Magnetic moments of Lu5NiPb3 (P63/mcm)

The starting structure is Materials Project mp-568942.

Method
VASP relaxed the atoms and the lattice in PBE, with PBE PAW potentials (Ni_pv, Lu_3, Pb_d), a 520 eV cutoff, Gaussian smearing of 0.1 eV and 4×4×4 k-points along the computed cell's own vectors. The spins are collinear and spin–orbit coupling is left out, so no moment has an orbital part. An atom's moment is the part within a sphere round it, so the atoms' moments needn't add up to the cell's.

Computing times, on virtual CPUs of a shared Intel Xeon server
Method | k-points | Work | Runs | Total CPU time
PBE (VASP) | 4×4×4 | 1 cell of 18 atoms, relaxed | 3 | 3.3 h
A total includes any relaxation, mostly from another method's geometry, and further runs for band edges, spin states, other properties or references, whose cells and meshes can differ.

The PBE formation energy is against the pure elements, each relaxed by the same method, and has no fitted corrections. In a test on known compounds, such values lay typically 0.05 eV per atom from measured enthalpies, and over 0.18 in one case of ten. It doesn't show whether the crystal is stable against other compounds.

Structure
The crystal is hexagonal, P63/mcm (No. 193), with a = 9.003 Å, c = 6.532 Å. These and the sites are of the conventional cell, and the computed one has 18 atoms.

Element | Site | Position | Spin moment in PBE (μB)
Ni | 2b | 0, 0, 0 | 0.00
Lu | 6g | 0, 0.2368, 1/4 | 0.00
Lu | 4d | 1/3, 2/3, 0 | 0.00
Pb | 6g | 0, 0.6002, 1/4 | 0.00

Results
Property | Method and value
Net spin moment of the 18-atom cell | PBE gives 0.00 μB
Formation energy | PBE gives −0.476 eV/atom
Volume | PBE gives 25.47 Å³ per atom

In PBE the state given has no atom with a moment of 0.1 μB or more, and no gap or one of under 0.1 eV. Its spins started with sizes of 1.5 μB on Ni. The crystal was first relaxed from a start with parallel spins, and one other pattern of signs was then tried at that geometry. That ended with much the same moments as the first. An order that wasn't tried may lie lower. The relaxation kept the symmetry of the atoms and their starting spins. Any distortions of under 0.02 Å were then averaged out.